Relaxed structures: BeO

Shear strain was applied to BeO between [0001] and [1-100]. The strain is the decrease of the right angle between them, in hundredths of a radian. Only the atoms relaxed in the strained cells.

BeO (P63mc), relaxed in r2SCAN-L (VASP):
{"group": "P6_3mc", "cell": {"a": 2.696, "c": 4.383}, "sites": [["Be", "2b", "1/3", "2/3", 0.0002], ["O", "2b", "1/3", "2/3", 0.3778]]}

BeO (P63mc), +1.8% shear strain between [0001] and [1-100], relaxed in r2SCAN (VASP):
{"group": "Cm", "cell": {"a": 4.667, "b": 2.694, "c": 4.376, "beta": 91.03}, "sites": [["Be", "2a", 0.167, 0.5, 0.0001], ["Be", "2a", 0.3337, 0, 0.5001], ["O", "2a", 0.1664, 0.5, 0.3779], ["O", "2a", 0.3329, 0, 0.8779]]}

BeO (P63mc), +1.8% shear strain between [0001] and [1-100], relaxed in PBEsol (VASP):
{"group": "Cm", "cell": {"a": 4.67, "b": 2.696, "c": 4.378, "beta": 91.03}, "sites": [["Be", "2a", 0.1671, 0.5, 0.0001], ["Be", "2a", 0.3338, 0, 0.5001], ["O", "2a", 0.1663, 0.5, 0.3779], ["O", "2a", 0.3328, 0, 0.8779]]}

BeO (P63mc), +1.8% shear strain between [0001] and [1-100], relaxed in r2SCAN-L (VASP):
{"group": "Cm", "cell": {"a": 4.67, "b": 2.696, "c": 4.383, "beta": 91.03}, "sites": [["Be", "2a", 0.167, 0.5, 0.0002], ["Be", "2a", 0.3337, 0, 0.5002], ["O", "2a", 0.1664, 0.5, 0.3778], ["O", "2a", 0.3329, 0, 0.8778]]}

BeO (P63mc), +3.6% shear strain between [0001] and [1-100], relaxed in r2SCAN (VASP):
{"group": "Cm", "cell": {"a": 4.668, "b": 2.694, "c": 4.377, "beta": 92.06}, "sites": [["Be", "2a", 0.1673, 0.5, 0.0001], ["Be", "2a", 0.334, 0, 0.5001], ["O", "2a", 0.1663, 0.5, 0.3779], ["O", "2a", 0.3324, 0, 0.8779]]}

BeO (P63mc), +3.6% shear strain between [0001] and [1-100], relaxed in PBEsol (VASP):
{"group": "Cm", "cell": {"a": 4.67, "b": 2.696, "c": 4.378, "beta": 92.06}, "sites": [["Be", "2a", 0.1674, 0.5, 0.0002], ["Be", "2a", 0.3342, 0, 0.5002], ["O", "2a", 0.1661, 0.5, 0.3778], ["O", "2a", 0.3322, 0, 0.8778]]}

BeO (P63mc), +3.6% shear strain between [0001] and [1-100], relaxed in r2SCAN-L (VASP):
{"group": "Cm", "cell": {"a": 4.67, "b": 2.696, "c": 4.384, "beta": 92.06}, "sites": [["Be", "2a", 0.1673, 0.5, 0.0003], ["Be", "2a", 0.334, 0, 0.5003], ["O", "2a", 0.1663, 0.5, 0.3777], ["O", "2a", 0.3324, 0, 0.8777]]}

BeO (P63mc), +5.4% shear strain between [0001] and [1-100], relaxed in r2SCAN (VASP):
{"group": "Cm", "cell": {"a": 4.668, "b": 2.694, "c": 4.378, "beta": 93.09}, "sites": [["Be", "2a", 0.1676, 0.5, 0.0002], ["Be", "2a", 0.3344, 0, 0.5002], ["O", "2a", 0.1663, 0.5, 0.3778], ["O", "2a", 0.3317, 0, 0.8778]]}

BeO (P63mc), +5.4% shear strain between [0001] and [1-100], relaxed in PBEsol (VASP):
{"group": "Cm", "cell": {"a": 4.671, "b": 2.696, "c": 4.379, "beta": 93.09}, "sites": [["Be", "2a", 0.1678, 0.5, 0.0002], ["Be", "2a", 0.3347, 0, 0.5002], ["O", "2a", 0.166, 0.5, 0.3778], ["O", "2a", 0.3315, 0, 0.8778]]}

BeO (P63mc), +5.4% shear strain between [0001] and [1-100], relaxed in r2SCAN-L (VASP):
{"group": "Cm", "cell": {"a": 4.671, "b": 2.696, "c": 4.385, "beta": 93.09}, "sites": [["Be", "2a", 0.1676, 0.5, 0.0003], ["Be", "2a", 0.3343, 0, 0.5003], ["O", "2a", 0.1663, 0.5, 0.3777], ["O", "2a", 0.3318, 0, 0.8777]]}
